Crystal record: Ba2Al3Sn (Pmm2)

This crystal was built from Ba2Ga3Sn (Pmm2) by replacing Ga by Al.

Structure relaxed by PBEsol in our DFT code. Relaxed separately: the machine-learned potential PET-OMat-S.

Computing times, on virtual CPUs of a shared AMD EPYC server
Method | k-points | One run
PBEsol (our DFT code) | 8×8×5 | 50 s on 1 CPU
rSCAN (VASP) | 8×8×5 | not given
HSE06 (our DFT code) | 7×7×4 | 76 s on 4 CPUs
PET-OMat-S | n/a | under 1 s on 1 CPU
One run is the wall time to compute the 6-atom cell from scratch, at fixed geometry with those k-points, plus any analysis of its bands, orbitals and charges, which differs between methods.

The plasma energy is the unscreened one, from the bands' slopes on the Fermi surface, which was sampled on a fine grid of its own, and not on the k-mesh. It is not the plasmon's energy, which is shifted by transitions between bands. Among metals that have been measured, Drude fits to optical data mostly come within 10% of such values for simple and noble metals. They are up to about 40% lower for transition metals and their compounds, and lower still for strongly correlated ones. The mean over directions is a root mean square. The resistivity is only the part that phonons cause in a perfect, ordered crystal, by the Boltzmann equation with harmonic phonons and no thermal expansion. In tests, half of 74 compounds measured 1.1 to 2 times r2SCAN's value, or 1.2 to 2.1 times PBEsol's, in part from their defects. A quarter measured more, carbides often several times as much, and a few about a third less than was computed. With a mean free path under about 3 nm a real metal's resistivity begins to saturate. That is left out, and may be why PBEsol puts titanium's and vanadium's about 25% high. The mean over directions is the inverse of the mean conductivity, and is near a polycrystal's value.

The crystal is orthorhombic (Pmm2). Its primitive cell in extended XYZ format, in Å:
6
Lattice="4.5924 0 0 0 5.0739 0 0 0 7.9485" pbc="T T T"
Al 0 2.537 2.597
Al 0 2.537 5.185
Al 2.296 2.537 1.388
Sn 2.296 2.537 6.62
Ba 0 0 7.925
Ba 2.296 0 3.947

At 0 K, PBEsol finds no imaginary vibration in a supercell of 72 atoms.

Formation energy (eV/atom): PBEsol gives −0.362, PET-OMat-S gives −0.345
Volume per atom (Å³): PBEsol gives 30.87, PET-OMat-S gives 32.32
Resistivity from phonons at 300 K (mean over directions), in μΩ cm: PBEsol gives 120
Drude plasma energy (mean over directions), in eV: PBEsol gives 2.42

It has no band gap in PBEsol, and the states at the Fermi level are mainly Al p and Ba d. It has none in HSE06 either.